Relaxed structures: CaGaI3

Films of CaGaI3 with (110) faces were cut to different thicknesses. Each has the bulk's composition, and bare surfaces. Indices refer to the conventional cell of the ordered crystal (C2/m). The in-plane lattice was held at the bulk's, and all atoms relaxed.

CaGaI3 (C2/m), relaxed in PBEsol (VASP):
{"group": "C2/m", "cell": {"a": 7.753, "b": 13.507, "c": 7.857, "beta": 108.55}, "sites": [["Ca", "4g", 0, 0.1653, 0], ["Ga", "4h", 0, 0.3383, 0.5], ["I", "4i", 0.232, 0, 0.2368], ["I", "8j", 0.2486, 0.1764, 0.7563]]}

The (110) surface of CaGaI3 (C2/m), 6.5 Å film, relaxed in r2SCAN (VASP):
10
Lattice="8.0136 0.0028 0 -1.2541 7.8505 0 0 0 18.4881" pbc="T T F"
I 7.195 2.123 6.101
Ga 4.862 7.434 6.902
I 2.276 4.903 7.418
Ca 1.054 2.315 8.465
I 3.917 1.066 8.91
I 6.613 7.466 9.578
Ca 1.463 6.214 10.023
I 0.241 3.626 11.07
Ga 5.669 1.097 11.586
I 3.336 6.409 12.387

The (110) surface of CaGaI3 (C2/m), 6.5 Å film, relaxed in PBEsol (VASP):
10
Lattice="7.8569 -0.0004 0 -1.2327 7.6887 0 0 0 18.4881" pbc="T T F"
I 7.045 2.063 6.102
Ga 4.683 7.248 6.986
I 2.246 4.83 7.443
Ca 1.012 2.26 8.441
I 3.863 1.064 8.911
I 6.458 7.287 9.577
Ca 1.452 6.092 10.047
I 0.218 3.522 11.045
Ga 5.638 1.104 11.502
I 3.276 6.288 12.386

The (110) surface of CaGaI3 (C2/m), 12.9 Å film, relaxed in r2SCAN (VASP):
20
Lattice="8.0136 0.0028 0 -1.2541 7.8505 0 0 0 24.944" pbc="T T F"
I 6.907 2.652 6.314
Ga 5.647 0.076 6.721
I 2.605 4.802 7.707
Ca 1.139 2.207 8.285
I 6.75 7.141 8.678
I 3.904 0.988 9.281
Ca 1.356 6.107 10.182
I 0.002 3.357 10.89
Ga 6.464 0.395 11.344
I 3.788 5.499 12.124
I -0.013 7.294 12.82
Ga 6.578 4.551 13.6
I 5.027 1.585 14.054
Ca 2.419 6.686 14.762
I 1.125 3.955 15.663
I 5.039 5.655 16.267
Ca 3.89 2.736 16.659
I 2.424 0.141 17.237
Ga -0.618 4.867 18.223
I 6.136 2.293 18.63

The (110) surface of CaGaI3 (C2/m), 12.9 Å film, relaxed in PBEsol (VASP):
20
Lattice="7.8569 -0.0004 0 -1.2327 7.6887 0 0 0 24.944" pbc="T T F"
I 6.776 2.54 6.355
Ga 4.276 7.656 6.865
I 2.572 4.729 7.767
Ca 1.109 2.154 8.323
I 6.6 6.97 8.774
I 3.859 0.986 9.334
Ca 1.342 5.988 10.232
I 0.014 3.262 10.932
Ga 6.346 0.417 11.372
I 3.734 5.372 12.138
I -0.038 7.156 12.806
Ga 6.44 4.422 13.572
I 4.915 1.577 14.012
Ca 2.354 6.54 14.712
I 1.07 3.852 15.61
I 4.953 5.557 16.17
Ca 3.82 2.685 16.621
I 2.357 0.11 17.177
Ga -0.58 4.871 18.079
I 6.01 2.298 18.589

The (110) surface of CaGaI3 (C2/m), 19.4 Å film, relaxed in r2SCAN (VASP):
30
Lattice="8.0136 0.0028 0 -1.2541 7.8505 0 0 0 31.3999" pbc="T T F"
I 6.888 2.637 6.233
Ga 5.625 0.069 6.668
I 2.563 4.813 7.591
Ca 1.136 2.202 8.189
I 6.715 7.16 8.656
I 3.892 0.997 9.223
Ca 1.345 6.106 10.091
I 0.015 3.348 10.793
Ga 6.48 0.427 11.333
I 3.838 5.474 11.942
I 0.014 7.242 12.774
Ga 6.539 4.466 13.521
I 5.108 1.481 14.214
Ca 2.501 6.538 14.602
I 1.247 3.71 15.21
I 5.041 5.497 16.189
Ca 3.786 2.669 16.798
I 1.179 7.727 17.186
Ga -0.252 4.741 17.879
I 6.273 1.965 18.626
I 2.449 3.733 19.458
Ga 1.062 0.93 20.067
I 6.273 5.86 20.607
Ca 4.942 3.102 21.309
I 3.65 0.36 22.177
I 7.586 2.051 22.744
Ca 5.151 7.005 23.211
I 3.724 4.394 23.809
Ga 1.917 1.288 24.732
I -0.601 6.571 25.167

The (110) surface of CaGaI3 (C2/m), 19.4 Å film, relaxed in PBEsol (VASP):
30
Lattice="7.8569 -0.0004 0 -1.2327 7.6887 0 0 0 31.3999" pbc="T T F"
I 6.799 2.525 6.316
Ga 4.277 7.662 6.866
I 2.551 4.749 7.73
Ca 1.123 2.157 8.296
I 6.578 6.997 8.81
I 3.865 1.001 9.344
Ca 1.335 5.996 10.208
I 0.016 3.263 10.892
Ga 6.362 0.439 11.422
I 3.787 5.341 12.019
I -0.008 7.107 12.833
Ga 6.411 4.356 13.552
I 5.032 1.464 14.222
Ca 2.45 6.395 14.621
I 1.193 3.618 15.218
I 4.968 5.396 16.182
Ca 3.711 2.619 16.779
I 1.129 7.55 17.178
Ga -0.251 4.659 17.848
I 6.168 1.907 18.567
I 2.374 3.674 19.381
Ga 1.031 0.887 19.977
I 6.145 5.751 20.508
Ca 4.826 3.018 21.191
I 3.528 0.325 22.056
I 7.44 2.017 22.59
Ca 5.038 6.858 23.104
I 3.609 4.265 23.67
Ga 1.884 1.353 24.534
I -0.638 6.489 25.084
